Relaxed structures: Ba2Ag3In

In Ba2Ag3In, every Ba atom was replaced by Sr or La. Each began in the structure of Ba2Ag3In, and the atoms and the lattice relaxed within its symmetry.

Ba2Ag3In (Cm), relaxed in PBEsol (our DFT code):
{"group": "Cm", "cell": {"a": 11.199, "b": 5.014, "c": 8.01, "beta": 132.55}, "sites": [["Ag", "2a", 0.1103, 0.5, 0.4253], ["Ag", "2a", 0.1135, 0.5, 0.7976], ["Ag", "2a", 0.2914, 0, 0.975], ["Ba", "2a", 0.0044, 0, 0.0037], ["Ba", "2a", 0.3922, 0.5, 0.392], ["In", "2a", 0.2805, 0, 0.6024]]}

Ba2Ag3In (Cm), relaxed in SG4 (VASP):
{"group": "Cm", "cell": {"a": 11.195, "b": 5.023, "c": 8.013, "beta": 132.55}, "sites": [["Ag", "2a", 0.1102, 0.5, 0.4261], ["Ag", "2a", 0.1136, 0.5, 0.7965], ["Ag", "2a", 0.2918, 0, 0.9749], ["Ba", "2a", 0.0052, 0, 0.0043], ["Ba", "2a", 0.3913, 0.5, 0.3913], ["In", "2a", 0.2804, 0, 0.6029]]}

Ba2Ag3In (Cm), relaxed in r2SCAN+D3(BJ) (our DFT code):
{"group": "Cm", "cell": {"a": 11.308, "b": 5.058, "c": 8.124, "beta": 132.78}, "sites": [["Ag", "2a", 0.1109, 0.5, 0.4249], ["Ag", "2a", 0.1134, 0.5, 0.8007], ["Ag", "2a", 0.2915, 0, 0.9734], ["Ba", "2a", 0.0038, 0, 0.0024], ["Ba", "2a", 0.3933, 0.5, 0.3942], ["In", "2a", 0.2795, 0, 0.6005]]}

Sr2Ag3In (Cm), relaxed in PBEsol (our DFT code):
{"group": "Cm", "cell": {"a": 10.984, "b": 4.859, "c": 7.72, "beta": 131.95}, "sites": [["Ag", "2a", 0.1102, 0.5, 0.42], ["Ag", "2a", 0.1139, 0.5, 0.8036], ["Ag", "2a", 0.2903, 0, 0.9809], ["In", "2a", 0.2806, 0, 0.5968], ["Sr", "2a", 0.0012, 0, 0.0006], ["Sr", "2a", 0.3961, 0.5, 0.3942]]}

Sr2Ag3In (Cm), relaxed in SG4 (VASP):
{"group": "Cm", "cell": {"a": 11.016, "b": 4.87, "c": 7.746, "beta": 132.01}, "sites": [["Ag", "2a", 0.1099, 0.5, 0.4208], ["Ag", "2a", 0.1139, 0.5, 0.8022], ["Ag", "2a", 0.2906, 0, 0.9804], ["In", "2a", 0.2806, 0, 0.5976], ["Sr", "2a", 0.002, 0, 0.0013], ["Sr", "2a", 0.3954, 0.5, 0.3938]]}

Sr2Ag3In (Cm), relaxed in r2SCAN+D3(BJ) (our DFT code):
{"group": "Cm", "cell": {"a": 11.03, "b": 4.894, "c": 7.773, "beta": 132.09}, "sites": [["Ag", "2a", 0.1108, 0.5, 0.4202], ["Ag", "2a", 0.1143, 0.5, 0.8068], ["Ag", "2a", 0.2903, 0, 0.9799], ["In", "2a", 0.2798, 0, 0.5943], ["Sr", "2a", 0.0007, 0, 0.9994], ["Sr", "2a", 0.3965, 0.5, 0.3954]]}

La2Ag3In (Cm), relaxed in PBEsol (our DFT code):
{"group": "Cm", "cell": {"a": 10.751, "b": 4.798, "c": 7.219, "beta": 129.08}, "sites": [["Ag", "2a", 0.1123, 0.5, 0.4024], ["Ag", "2a", 0.1141, 0.5, 0.8161], ["Ag", "2a", 0.2872, 0, 0.9974], ["In", "2a", 0.2814, 0, 0.5845], ["La", "2a", 0.4122, 0.5, 0.408], ["La", "2a", 0.4852, 0.5, 0.9877]]}

La2Ag3In (Cm), relaxed in SG4 (VASP):
{"group": "Cm", "cell": {"a": 10.739, "b": 4.8, "c": 7.212, "beta": 128.98}, "sites": [["Ag", "2a", 0.1121, 0.5, 0.4024], ["Ag", "2a", 0.1143, 0.5, 0.8157], ["Ag", "2a", 0.2874, 0, 0.9974], ["In", "2a", 0.2813, 0, 0.5849], ["La", "2a", 0.4116, 0.5, 0.4076], ["La", "2a", 0.4858, 0.5, 0.9881]]}

La2Ag3In (Cm), relaxed in r2SCAN+D3(BJ) (our DFT code):
{"group": "Cm", "cell": {"a": 10.816, "b": 4.805, "c": 7.387, "beta": 129.35}, "sites": [["Ag", "2a", 0.1116, 0.5, 0.4025], ["Ag", "2a", 0.1147, 0.5, 0.8166], ["Ag", "2a", 0.2878, 0, 0.9946], ["In", "2a", 0.2809, 0, 0.5854], ["La", "2a", 0.4106, 0.5, 0.4079], ["La", "2a", 0.4869, 0.5, 0.989]]}

Sr2Ag3In (Cm), held on the lattice of Ba2Ag3In, relaxed in r2SCAN (our DFT code):
{"group": "Cm", "cell": {"a": 11.448, "b": 5.087, "c": 8.228, "beta": 132.98}, "sites": [["Ag", "2a", 0.1132, 0.5, 0.416], ["Ag", "2a", 0.1156, 0.5, 0.817], ["Ag", "2a", 0.2873, 0, 0.9736], ["In", "2a", 0.2791, 0, 0.5912], ["Sr", "2a", 0.4045, 0.5, 0.4054], ["Sr", "2a", 0.4928, 0.5, 0.9928]]}

Sr2Ag3In (Cm), held on the lattice of Ba2Ag3In, relaxed in PBEsol (our DFT code):
{"group": "Cm", "cell": {"a": 11.2, "b": 5.014, "c": 8.008, "beta": 132.54}, "sites": [["Ag", "2a", 0.1113, 0.5, 0.422], ["Ag", "2a", 0.115, 0.5, 0.8054], ["Ag", "2a", 0.2893, 0, 0.9768], ["In", "2a", 0.2803, 0, 0.5962], ["Sr", "2a", 0.3993, 0.5, 0.3989], ["Sr", "2a", 0.4972, 0.5, 0.9969]]}

Sr2Ag3In (Cm), held on the lattice of Ba2Ag3In, relaxed in SG4 (VASP):
{"group": "Cm", "cell": {"a": 11.197, "b": 5.022, "c": 8.012, "beta": 132.54}, "sites": [["Ag", "2a", 0.1109, 0.5, 0.4237], ["Ag", "2a", 0.1149, 0.5, 0.8031], ["Ag", "2a", 0.2899, 0, 0.9762], ["In", "2a", 0.2804, 0, 0.5972], ["Sr", "2a", 0.3977, 0.5, 0.3977], ["Sr", "2a", 0.4987, 0.5, 0.9982]]}

Sr2Ag3In (Cm), held on the lattice of Ba2Ag3In, relaxed in r2SCAN+D3(BJ) (our DFT code):
{"group": "Cm", "cell": {"a": 11.307, "b": 5.057, "c": 8.123, "beta": 132.77}, "sites": [["Ag", "2a", 0.1124, 0.5, 0.4191], ["Ag", "2a", 0.1155, 0.5, 0.8127], ["Ag", "2a", 0.2885, 0, 0.9751], ["In", "2a", 0.2793, 0, 0.5924], ["Sr", "2a", 0.4014, 0.5, 0.4021], ["Sr", "2a", 0.4953, 0.5, 0.9946]]}
